Relaxed structures: PbGeAs2

Sheets with different numbers of layers were taken from layered PbGeAs2, stacked as in the bulk. Each sheet stands free in vacuum, and its atoms and in-plane lattice relaxed.

A sheet of PbGeAs2 (Cm), 1 layer, relaxed in PBE+D3(BJ) (GPAW):
12
Lattice="11.7901 0.0178 0 -0.6734 3.9097 0 0 0 18.6558" pbc="T T F"
As 8.862 1.526 6.501
As 1.219 0.21 7.592
As 4.696 2.822 7.786
Pb 7.389 3.285 7.934
Pb 10.965 1.889 8.226
Ge 4.926 0.848 9.34
Pb 2.342 0.403 10.089
Ge 7.419 3.291 10.677
Ge 10.781 1.857 10.985
As 6.373 1.098 11.354
As 1.267 2.231 11.79
As 9.39 3.63 12.109

A sheet of PbGeAs2 (Cm), 2 layers, relaxed in PBE+D3(BJ) (GPAW):
24
Lattice="11.8613 0.009 0 -0.6805 3.9507 0 0 0 25.0088" pbc="T T F"
As 8.906 1.534 6.492
As 1.205 0.208 7.527
As 4.732 2.849 7.739
Pb 7.426 3.313 7.901
Pb 11.037 1.901 8.185
Ge 4.969 0.856 9.285
Pb 2.371 0.408 10.005
Ge 7.497 3.325 10.642
Ge 10.833 1.866 10.943
As 6.454 1.112 11.285
As 1.282 2.255 11.683
As 9.481 3.667 12.083
As 4.219 2.761 12.894
As 8.347 1.438 14.013
As 0.769 0.132 14.171
Pb 3.47 0.598 14.355
Pb 6.306 3.12 14.659
Ge 0.306 2.087 15.711
Pb 9.568 1.648 16.477
Ge 3.469 0.597 17.099
Ge 6.183 3.099 17.415
As 1.744 2.334 17.749
As 8.482 3.495 18.176
As 5.46 0.94 18.512
